Crystal record: TlGaS2 (P-6m2)

TlGaS2 was modelled from InGaSe2 (P-6m2; itself made from InSe by substitution) by replacing Se by S, then replacing In by Tl.

Method
The geometry is from PBE+D3(BJ) (our DFT code, 420 eV cutoff) under symmetry constraints. Single-point runs followed with the hybrid HSE03 (our DFT code). Values from the machine-learned potential PET-OMat-S+D3(BJ) follow a separate relaxation.

Computing times, on virtual CPUs of a shared Intel Xeon (Granite Rapids) server
Method | k-points | One run
PBE+D3(BJ) (our DFT code) | 11×11×2 | 1.8 min on 1 CPU
r2SCAN+rVV10 (VASP) | 11×11×2 | not given
HSE03 (our DFT code) | 6×6×1 | 2 min on 2 CPUs
PET-OMat-S+D3(BJ) | n/a | under 1 s on 1 CPU
One run is the wall time to compute the 8-atom cell from scratch, at fixed geometry with those k-points, plus any analysis of its bands, orbitals and charges, which differs between methods.

Spin-orbit coupling is left out of the properties listed below, though the crystal holds Tl. The formation energy's elemental references include the S8 molecule.

Properties
Property | PBE+D3(BJ) | HSE03 | PET-OMat-S+D3(BJ)
Band gap (eV) | 0.33 | 0.85 | n/a
Formation energy (eV/atom) | −0.413 | n/a | −0.414
Volume per atom (Å³) | 24.54 | n/a | 24.48
Bulk modulus (GPa) | 30 | n/a | 32
Harmonic-mean electron mass (m_e) | 0.089 | n/a | n/a

In PBE+D3(BJ) the valence edge is mainly S p; the conduction edge is mainly S p, Tl s and S s.

Experiment
A sample of this composition has been made, with a cell that fits C2/c (Yuksek et al., 2004).

Stability
At 0 K, PBE+D3(BJ) finds no imaginary vibration at the zone centre.

Structure
data_TlGaS2
_symmetry_space_group_name_H-M 'P-6m2'
_symmetry_Int_Tables_number 187
_cell_length_a 3.779
_cell_length_b 3.779
_cell_length_c 15.872
_cell_angle_alpha 90
_cell_angle_beta 90
_cell_angle_gamma 120
loop_
_atom_site_label
_atom_site_fract_x
_atom_site_fract_y
_atom_site_fract_z
Ga1 0 0 0.4226
S1 0.6667 0.3333 0.3601
S2 0 0 0.175
Tl1 0.6667 0.3333 0.0894